Relaxed structures: Cd5S3Se2

One point defect at a time was put into Cd5S3Se2: Se vacancy (site 1 of 2); Cd vacancy (site 2 of 5). The perfect cell has 30 atoms. Its lattice was held, and the atoms relaxed.

A neutral Se vacancy (site 1 of 2) in Cd5S3Se2 (R3m), 30-atom cell, relaxed in PBEsol:
29
Lattice="6.2825 3.6272 0 0 -7.2544 0 0 -2.4181 -17.1281" pbc="T T T"
Cd 2.129 -6.029 -16.976
Cd 6.247 -6.029 -16.976
Cd 4.188 -2.443 -16.979
S 2.135 -6.017 -14.419
S 4.188 -2.453 -14.422
S 6.242 1.237 -14.419
Cd 0.001 -4.83 -13.632
Cd 2.093 -1.203 -13.632
Cd 4.188 -4.825 -13.441
Se 0.011 -4.84 -11.01
Se 2.083 -1.213 -11.01
Cd 2.509 -3.858 -10.365
Cd 5.868 -3.858 -10.365
Cd 4.188 0.416 -10.346
S 2.135 -3.65 -7.8
S 6.242 -3.65 -7.8
S 4.188 0.039 -7.786
Cd 2.071 -6.056 -6.956
Cd 0.024 -2.429 -6.956
Cd 4.188 -2.402 -6.944
S 2.084 -6.05 -4.391
S 0.01 -2.423 -4.391
S 4.188 -2.407 -4.378
Cd 4.188 -4.84 -3.57
Cd 0.003 -4.834 -3.534
Cd 2.091 -1.207 -3.534
Se 4.188 -4.857 -0.885
Se 0.021 -4.822 -0.861
Se 2.073 -1.195 -0.861

A neutral Cd vacancy (site 2 of 5) in Cd5S3Se2 (R3m), 30-atom cell, spin-polarized, relaxed in PBEsol:
29
Lattice="6.2825 3.6272 0 0 -7.2544 0 0 -2.4181 -17.1281" pbc="T T T"
Cd 2.094 -6.047 -16.931
Cd 0 -2.42 -16.931
Cd 4.188 -2.414 -16.931
S 2.105 -6.041 -14.473
S 4.188 -2.43 -14.473
S 6.272 1.214 -14.473
Cd 0.001 -4.838 -13.81
Cd 2.094 -1.21 -13.81
Se 4.188 -4.836 -11.437
Se 0 -4.836 -11.117
Se 2.094 -1.209 -11.117
Cd 2.203 -3.69 -10.221
Cd 6.173 -3.69 -10.221
Cd 4.188 0.126 -10.221
S 2.102 -3.632 -7.679
S 6.274 -3.632 -7.679
S 4.188 0.009 -7.679
Cd 2.089 -6.048 -6.876
Cd 0.005 -2.421 -6.876
Cd 4.188 -2.412 -6.875
S 2.092 -6.046 -4.332
S 0.002 -2.419 -4.332
S 4.188 -2.415 -4.332
Cd 0 -4.836 -3.515
Cd 4.188 -4.836 -3.525
Cd 2.094 -1.208 -3.515
Se 4.188 -4.83 -0.88
Se 2.099 -1.212 -0.873
Se 6.277 -1.212 -0.873
